Computed properties of Mg2CdZnS3O (Pm)

Mg2CdZnS3O was modelled from Mg2CdZnO4 (Pm; itself made from ZnO by substitution) by replacing 75% of the O by S in an ordered pattern.

VASP relaxed the cell in PBEsol, with PBE PAW potentials (O, Mg, S, Zn, Cd), a 520 eV cutoff, Gaussian smearing of 0.02 eV. That geometry also served for r2SCAN (VASP).

Computing times, on virtual CPUs of a shared Intel Xeon server
Method | k-points | One run
PBEsol (VASP) | 5×8×4 | 2.2 min on 1 CPU
r2SCAN (VASP) | 5×8×4 | 6 min on 2 CPUs
One run is the wall time to compute the 8-atom cell from scratch, at fixed geometry with those k-points, plus any analysis of its bands, orbitals and charges, which differs between methods.

The formation energy's elemental references include the S8 molecule.

Property | Method and value
Band gap (eV) | PBEsol gives 1.22, r2SCAN gives 1.80
Formation energy (eV/atom) | PBEsol gives −1.261
Volume per atom (Å³) | PBEsol gives 19.53
Bulk modulus (GPa) | PBEsol gives 73
Harmonic-mean electron mass (m_e) | PBEsol gives 0.213, r2SCAN gives 0.258
Harmonic-mean hole mass (m_e) | PBEsol gives 0.63, r2SCAN gives 0.71
Shear modulus (GPa) | PBEsol gives 21

In PBEsol the gap is direct; the valence edge is mainly S p; the conduction edge is mainly Cd s and S s.

At 0 K, PBEsol finds no imaginary vibration at the zone centre. Its PBEsol energy of mixing from Mg2CdZnO4 and Mg2CdZnS4 in the Pm structure is +21 meV/atom.

The crystal is monoclinic (Pm). Its primitive cell in POSCAR format:
Mg2CdZnS3O
1.0
6.1995 0 -0.0185
0 3.8384 0
-0.0198 0 6.5673
S O Mg Zn Cd
3 1 2 1 1
Direct
0.8754 0.5 0.3359
0.3628 0 0.1713
0.8941 0 0.8301
0.3724 0.5 0.6493
0.4825 0.5 0.3697
0.0572 0.5 0.6664
0.9882 0 0.1702
0.4886 0 0.8071

Mg has 1 O at 1.96 and 3 S at 2.42 to 2.45 Å; Zn has 4 S at 2.31 to 2.32 Å; Cd has 2 O at 2.29 and 2 S at 2.52 Å.